Computed properties of TaNb2Se6H3 (Cm)

This crystal was built from TaSe2H (R3m) by replacing 66.7% of the Ta by Nb in an ordered pattern.

VASP relaxed the cell in HSE06+D3, with PBE PAW potentials (H, Se, Nb_sv, Ta_pv), a 520 eV cutoff, Gaussian smearing of 0.02 eV, 25% exact exchange screened at 0.2 1/Å, and energies, forces and stresses corrected to twice the k-points along each axis by r2SCAN's change. A copy was also relaxed with r2SCAN+D3(BJ) (our DFT code) and the machine-learned potential PET-MAD-S 1.6+D3(BJ).

Computing times, on virtual CPUs of a shared AMD EPYC server
Method | k-points | One run
HSE06+D3 (VASP) | 2×2×2 | not given
r2SCAN+D3(BJ) (our DFT code) | 5×5×4 | 1.7 min on 1 CPU
r2SCAN+rVV10 (VASP) | 5×5×4 | not given
G0W0@r2SCAN (VASP) | 3×3×2 | not given
evGW0@PBEsol (VASP) | 2×2×2 | not given
PET-MAD-S 1.6+D3(BJ) | n/a | under 1 s on 1 CPU
One run is the wall time to compute the 12-atom cell from scratch, at fixed geometry with those k-points, plus any analysis of its bands, orbitals and charges, which differs between methods. Semilocal runs correct the energies, forces and stresses of HSE06+D3 (VASP) for a coarse k-mesh, and a single run's time leaves them out.

HSE06+D3 (VASP): In tests on layered crystals, this functional mostly had a layer's own lattice within 1%, but put the layers 2 to 3% too far apart. The HSE06+D3 k-mesh is coarse, which can put its gap about 0.1 eV off.

Monoclinic, Cm (No. 8), with a = 5.874 Å, b = 10.174 Å, c = 6.975 Å, β = 106.3°
H 4b (0.333, 0.3327, 0.000), 2a (0.334, 0, 0.000)
Se 4b (0.080, 0.1665, 0.740), 2a (0.580, 0, 0.740), 2a (0.754, 0, 0.260), 4b (0.253, 0.1665, 0.260)
Ta 2a (0.000, 0, 0.000)
Nb 4b (0.000, 1/3, 0.000)

Method | Band gap (eV) | Formation energy (eV/atom) | Volume per atom (Å³) | Bulk modulus (GPa)
HSE06+D3 | 2.13 | n/a | 16.67 | 47
r2SCAN+D3(BJ) | 1.63 | −0.874 | 16.80 | 54
PET-MAD-S 1.6+D3(BJ) | n/a | −0.817 | 16.71 | 50

In HSE06+D3 the gap is indirect. The self-consistent evGW0@PBEsol in the program VASP gives a band gap of 2.23 eV.

At 0 K, rVV10 in our DFT code finds no imaginary vibration at the zone centre.